Relaxed structures: Ag

In pure Ag, one Ag atom in 27 was replaced by Li, Zn or Pd. All runs used one cell of 27 atoms, in which the atoms and the lattice relaxed.

Li substituting for Ag in Ag (Fm-3m), 1 in 27, relaxed in PBE (Quantum ESPRESSO):
{"group": "Fm-3m", "cell": {"a": 12.43}, "sites": [["Ag", "24e", 0, 0, 0.3329], ["Ag", "32f", 0.1668, 0.1668, 0.3332], ["Ag", "48h", 0, 0.1654, 0.1654], ["Li", "4a", 0, 0, 0]]}

Zn substituting for Ag in Ag (Fm-3m), 1 in 27, relaxed in PBE (Quantum ESPRESSO):
{"group": "Fm-3m", "cell": {"a": 12.423}, "sites": [["Ag", "24e", 0, 0, 0.3332], ["Ag", "32f", 0.1668, 0.1668, 0.3332], ["Ag", "48h", 0, 0.1653, 0.1653], ["Zn", "4a", 0, 0, 0]]}

Pd substituting for Ag in Ag (Fm-3m), 1 in 27, relaxed in PBE (Quantum ESPRESSO):
{"group": "Fm-3m", "cell": {"a": 12.422}, "sites": [["Ag", "24e", 0, 0, 0.3335], ["Ag", "32f", 0.1667, 0.1667, 0.3333], ["Ag", "48h", 0, 0.1658, 0.1658], ["Pd", "4a", 0, 0, 0]]}
